Relaxed structures: WS2

The crystal structure of WS2 was changed from R-3m to trigonal prismatic (2H), R3m, pyrite or octahedral (1T). The composition was held, and the atoms and the lattice relaxed within each structure's symmetry.

WS2 (R-3m), unstable to distortion according to a learned potential, relaxed in rev-vdW-DF2 (VASP):
{"group": "R-3m", "cell": {"a": 3.174, "c": 18.286}, "sites": [["S", "6c", 0, 0, 0.246], ["W", "3a", 0, 0, 0]]}
